Zn2GeP2Cl2 (C2)

This crystal was modelled from Zn2GeP2I2 (C2; itself made from HgGa2Se4 by substitution) by replacing I by Cl.

Structure relaxed by PBE in the program VASP. Also run on that structure: the hybrid HSE06@PBE (GPAW). Relaxed separately: the machine-learned potential PET-OMat-S+D3(BJ).

Computing times, on virtual CPUs of a shared server
Method | k-points | One run
PBE (VASP) | 5×5×7 | not given
HSE06@PBE (GPAW) | 3×3×4 | 2 min on 2 CPUs
PET-OMat-S+D3(BJ) | n/a | under 1 s on 1 CPU
One run is the wall time to compute the 7-atom cell from scratch, at fixed geometry with those k-points, plus any analysis of its bands, orbitals and charges, which differs between methods.

The formation energy's elemental references include orthorhombic P.

The crystal is monoclinic (C2). Its primitive cell in extended XYZ format, in Å:
7
Lattice="3.8715 -5.5015 0.0367 3.8715 5.5015 0.0367 -3.8338 0 3.9913" pbc="T T T"
P -1.827 -1.461 3.803
P 5.736 -1.461 0.261
Zn 1.955 -2.022 2.032
Zn 3.872 5.203 0.037
Ge 3.872 -0.188 0.037
Cl 0.01 1.34 2.217
Cl 3.899 1.34 1.848

Ge has 2 Cl at 2.37 and 2 P at 2.27 Å.

Property | Method and value
Band gap (eV) | PBE gives 0.77, HSE06@PBE gives 1.46
Formation energy (eV/atom) | PBE gives −0.309, PET-OMat-S+D3(BJ) gives −0.370
Volume per atom (Å³) | PBE gives 24.51, PET-OMat-S+D3(BJ) gives 22.10
Bulk modulus (GPa) | PET-OMat-S+D3(BJ) gives 30
Harmonic-mean electron mass (m_e) | PBE gives 0.416

In PBE the gap is nearly direct; the valence edge is mainly P p.

At 0 K, PET-OMat-S+D3(BJ) finds no imaginary vibration in a supercell of 56 atoms.